Relaxed structures: In2AlN3

A uniaxial stress strained In2AlN3 along [11-20]. Positive strain is tensile. Indices refer to the conventional cell of the ordered crystal (P-3m1). The atoms and the rest of the lattice relaxed, so that the only stress is the imposed one.

In2AlN3 (P-3m1), relaxed in PBEsol (VASP):
{"group": "P-3m1", "cell": {"a": 3.147, "c": 15.594}, "sites": [["Al", "2d", "1/3", "2/3", 0.9263], ["In", "2c", 0, 0, 0.2353], ["In", "2d", "1/3", "2/3", 0.4118], ["N", "1a", 0, 0, 0], ["N", "1b", 0, 0, 0.5], ["N", "2d", "1/3", "2/3", 0.1437], ["N", "2d", "1/3", "2/3", 0.6766]]}

In2AlN3 (P-3m1), -2.4% uniaxial strain along [11-20], relaxed in PBEsol (VASP):
{"group": "C2/m", "cell": {"a": 5.506, "b": 3.071, "c": 15.651, "beta": 90.59}, "sites": [["Al", "4i", 0.1589, 0.5, 0.0736], ["In", "4i", 0.009, 0, 0.7649], ["In", "4i", 0.1695, 0.5, 0.5883], ["N", "2a", 0, 0, 0], ["N", "2c", 0, 0, 0.5], ["N", "4i", 0.1613, 0.5, 0.3233], ["N", "4i", 0.1785, 0.5, 0.8564]]}

In2AlN3 (P-3m1), -1.2% uniaxial strain along [11-20], relaxed in PBEsol (VASP):
{"group": "C2/m", "cell": {"a": 5.477, "b": 3.109, "c": 15.621, "beta": 90.3}, "sites": [["Al", "4i", 0.1628, 0.5, 0.0737], ["In", "4i", 0.0044, 0, 0.7648], ["In", "4i", 0.168, 0.5, 0.5882], ["N", "2a", 0, 0, 0], ["N", "2c", 0, 0, 0.5], ["N", "4i", 0.1641, 0.5, 0.3234], ["N", "4i", 0.1725, 0.5, 0.8564]]}

In2AlN3 (P-3m1), +1.2% uniaxial strain along [11-20], relaxed in PBEsol (VASP):
{"group": "C2/m", "cell": {"a": 5.426, "b": 3.185, "c": 15.569, "beta": 90.31}, "sites": [["Al", "4i", 0.1705, 0.5, 0.9262], ["In", "4i", 0.0043, 0, 0.7646], ["In", "4i", 0.1653, 0.5, 0.4118], ["N", "2a", 0, 0, 0], ["N", "2c", 0, 0, 0.5], ["N", "4i", 0.161, 0.5, 0.1439], ["N", "4i", 0.1692, 0.5, 0.6765]]}

In2AlN3 (P-3m1), +2.4% uniaxial strain along [11-20], relaxed in PBEsol (VASP):
{"group": "C2/m", "cell": {"a": 5.403, "b": 3.222, "c": 15.546, "beta": 90.62}, "sites": [["Al", "4i", 0.1743, 0.5, 0.9261], ["In", "4i", 0.0087, 0, 0.7645], ["In", "4i", 0.164, 0.5, 0.4119], ["N", "2a", 0, 0, 0], ["N", "2c", 0, 0, 0.5], ["N", "4i", 0.1554, 0.5, 0.144], ["N", "4i", 0.1719, 0.5, 0.6764]]}

In2AlN3 (P-3m1), +2.4% uniaxial strain along [11-20], other dimensions held, relaxed in PBEsol (VASP):
{"group": "C2/m", "cell": {"a": 5.451, "b": 3.222, "c": 15.594, "beta": 90.0}, "sites": [["Al", "4i", 0.1721, 0.5, 0.0739], ["In", "4i", 0.0061, 0, 0.2356], ["In", "4i", 0.1648, 0.5, 0.5881], ["N", "2a", 0, 0, 0], ["N", "2c", 0, 0, 0.5], ["N", "4i", 0.1577, 0.5, 0.8559], ["N", "4i", 0.1702, 0.5, 0.3236]]}
